Relaxed structures: RbAg2RhF6

In RbAg2RhF6, every Rb atom was replaced by K or Cs. Each began in the structure of RbAg2RhF6, and the atoms and the lattice relaxed within its symmetry.

RbAg2RhF6 (R-3), relaxed in LDA (SIESTA):
{"group": "R-3", "cell": {"a": 6.167, "c": 13.75}, "sites": [["Ag", "6c", 0, 0, 0.2692], ["F", "18f", 0.013, 0.2683, 0.4189], ["Rb", "3a", 0, 0, 0], ["Rh", "3b", 0, 0, 0.5]]}

KAg2RhF6 (R-3), relaxed in r2SCAN (our DFT code):
{"group": "R-3", "cell": {"a": 6.153, "c": 14.188}, "sites": [["Ag", "6c", 0, 0, 0.2678], ["F", "18f", 0.0061, 0.7391, 0.5804], ["K", "3a", 0, 0, 0], ["Rh", "3b", 0, 0, 0.5]]}

KAg2RhF6 (R-3), relaxed in PBEsol (our DFT code):
{"group": "R-3", "cell": {"a": 6.119, "c": 14.323}, "sites": [["Ag", "6c", 0, 0, 0.2713], ["F", "18f", 0.0026, 0.7376, 0.5802], ["K", "3a", 0, 0, 0], ["Rh", "3b", 0, 0, 0.5]]}

KAg2RhF6 (R-3), relaxed in LDA (SIESTA):
{"group": "R-3", "cell": {"a": 6.069, "c": 13.305}, "sites": [["Ag", "6c", 0, 0, 0.2611], ["F", "18f", 0.007, 0.734, 0.5814], ["K", "3a", 0, 0, 0], ["Rh", "3b", 0, 0, 0.5]]}

CsAg2RhF6 (R-3), relaxed in PBEsol (our DFT code):
{"group": "R-3", "cell": {"a": 6.327, "c": 15.065}, "sites": [["Ag", "6c", 0, 0, 0.2853], ["Cs", "3a", 0, 0, 0], ["F", "18f", 0.0439, 0.2703, 0.4211], ["Rh", "3b", 0, 0, 0.5]]}

CsAg2RhF6 (R-3), relaxed in LDA (SIESTA):
{"group": "R-3", "cell": {"a": 6.263, "c": 14.201}, "sites": [["Ag", "6c", 0, 0, 0.2766], ["Cs", "3a", 0, 0, 0], ["F", "18f", 0.0365, 0.2711, 0.4193], ["Rh", "3b", 0, 0, 0.5]]}

KAg2RhF6 (R-3), held on the lattice of RbAg2RhF6, relaxed in r2SCAN (our DFT code):
{"group": "R-3", "cell": {"a": 6.275, "c": 14.52}, "sites": [["Ag", "6c", 0, 0, 0.2743], ["F", "18f", 0.0012, 0.2591, 0.4197], ["K", "3a", 0, 0, 0], ["Rh", "3b", 0, 0, 0.5]]}

KAg2RhF6 (R-3), held on the lattice of RbAg2RhF6, relaxed in PBEsol (our DFT code):
{"group": "R-3", "cell": {"a": 6.227, "c": 14.652}, "sites": [["Ag", "6c", 0, 0, 0.2775], ["F", "18f", 0.0048, 0.2607, 0.4198], ["K", "3a", 0, 0, 0], ["Rh", "3b", 0, 0, 0.5]]}

KAg2RhF6 (R-3), held on the lattice of RbAg2RhF6, relaxed in LDA (SIESTA):
{"group": "R-3", "cell": {"a": 6.166, "c": 13.759}, "sites": [["Ag", "6c", 0, 0, 0.2691], ["F", "18f", 0.0009, 0.7367, 0.5815], ["K", "3a", 0, 0, 0], ["Rh", "3b", 0, 0, 0.5]]}
